Magnetic moments of Sr11Gd3In3As12 (R3)

The starting structure is that of Sr14Sn3As12 (R3), with the Sr on one of its sites replaced by Gd, and Sn replaced by In.

Method
VASP relaxed the atoms and the lattice in PBE+U, with PBE PAW potentials (As, Sr_sv, In_d, Gd), a 520 eV cutoff, Gaussian smearing of 0.1 eV, U = 6 eV on Gd f and 3×3×3 k-points along the computed cell's own vectors. The spins are collinear and spin–orbit coupling is left out, so no moment has an orbital part. An atom's moment is the part within a sphere round it, so the atoms' moments needn't add up to the cell's. In a test, a search of spin orders like the one below ended with antiparallel spins for three in four known antiferromagnets, and with parallel ones for seven in eight ferromagnets.

Computing times, on virtual CPUs of a shared Intel Xeon server
Method | k-points | Work | Runs | Total CPU time
PBE+U (VASP) | 3×3×3 | 1 cell of 29 atoms, relaxed | 5 | 17 h
A total includes any relaxation, mostly from another method's geometry, and further runs for band edges, spin states, other properties or references, whose cells and meshes can differ.

The PBE+U formation energy is against the pure elements, each relaxed by the same method, and has no fitted corrections. In a test on known compounds, such values lay typically 0.05 eV per atom from measured enthalpies, and over 0.18 in one case of ten. It doesn't show whether the crystal is stable against other compounds.

Structure
The crystal is trigonal (R3). Its 29-atom cell in POSCAR format:
Sr11Gd3In3As12
1.0
6.5614 3.7882 5.6216
-6.5614 3.7882 5.6216
0 -7.5765 5.6216
As Sr In Gd
12 11 3 3
Direct
0.334 0.6132 0.7141
0.7141 0.334 0.6132
0.6132 0.7141 0.334
0.9819 0.8546 0.5642
0.5642 0.9819 0.8546
0.8546 0.5642 0.9819
0.3422 0.0878 0.4821
0.4821 0.3422 0.0878
0.0878 0.4821 0.3422
0.2184 0.8512 0.0897
0.0897 0.2184 0.8512
0.8512 0.0897 0.2184
0.2807 0.7754 0.4095
0.4095 0.2807 0.7754
0.7754 0.4095 0.2807
0.5361 0.6556 0.0014
0.0014 0.5361 0.6556
0.6556 0.0014 0.5361
0.5333 0.0233 0.1714
0.1714 0.5333 0.0233
0.0233 0.1714 0.5333
0.1741 0.1741 0.1741
0.4027 0.4027 0.4027
0.9726 0.9726 0.9726
0.804 0.804 0.804
0.6222 0.6222 0.6222
0.27 0.9139 0.7752
0.7752 0.27 0.9139
0.9139 0.7752 0.27

Spin moments in μB, in the same order of atoms:
PBE+U: −0.02 −0.02 0.02 0.01 −0.02 −0.01 −0.01 −0.01 0.01 −0.01 −0.02 0.00 0.00 0.00 0.00 0.00 0.00 0.00 0.00 0.00 0.00 0.00 0.00 0.00 0.00 0.00 6.91 6.91 −6.92

Results
Property | Method and value
Net spin moment of the 29-atom cell | PBE+U gives 7.00 μB
Formation energy | PBE+U gives −1.033 eV/atom
Volume | PBE+U gives 28.91 Å³ per atom

In PBE+U the state given has antiparallel spins that don't cancel, and a gap at the computed k-points. Its spins started with sizes of 7 μB on Gd. The crystal was first relaxed from a start with parallel spins, and one other pattern of signs was then tried at that geometry. That lay 2 meV per atom of Gd below the first state, so it was relaxed in its turn and is the one given. The first had parallel spins, with a net moment of 21.00 μB for this cell. So small a difference leaves the true order open. The relaxation kept the symmetry of the atoms and their starting spins. Any distortions of under 0.02 Å were then averaged out.